Relaxed structures: LaNiO2

In LaNiO2, one La atom in 8 was replaced by K, Zr or Nd. All runs used one cell of 32 atoms, in which the atoms and the lattice relaxed.

K substituting for La in LaNiO2 (P4/mmm), 1 in 8, spin-polarized, relaxed in r2SCAN:
{"group": "I4/mmm", "cell": {"a": 7.848, "c": 13.63}, "sites": [["K", "2a", 0, 0, 0], ["La", "2b", 0, 0, 0.5], ["La", "4c", 0, 0.5, 0], ["La", "4d", 0, 0.5, 0.25], ["La", "4e", 0, 0, 0.243], ["Ni", "16m", 0.2496, 0.2496, 0.1265], ["O", "16n", 0, 0.2476, 0.3783], ["O", "16n", 0, 0.2602, 0.1338]]}

K substituting for La in LaNiO2 (P4/mmm), 1 in 8, spin-polarized, relaxed in PBEsol (doubtful):
{"group": "I4/mmm", "cell": {"a": 7.734, "c": 13.565}, "sites": [["K", "2a", 0, 0, 0], ["La", "2b", 0, 0, 0.5], ["La", "4c", 0, 0.5, 0], ["La", "4d", 0, 0.5, 0.25], ["La", "4e", 0, 0, 0.2438], ["Ni", "16m", 0.2495, 0.2495, 0.1278], ["O", "16n", 0, 0.247, 0.3774], ["O", "16n", 0, 0.2608, 0.1324]]}
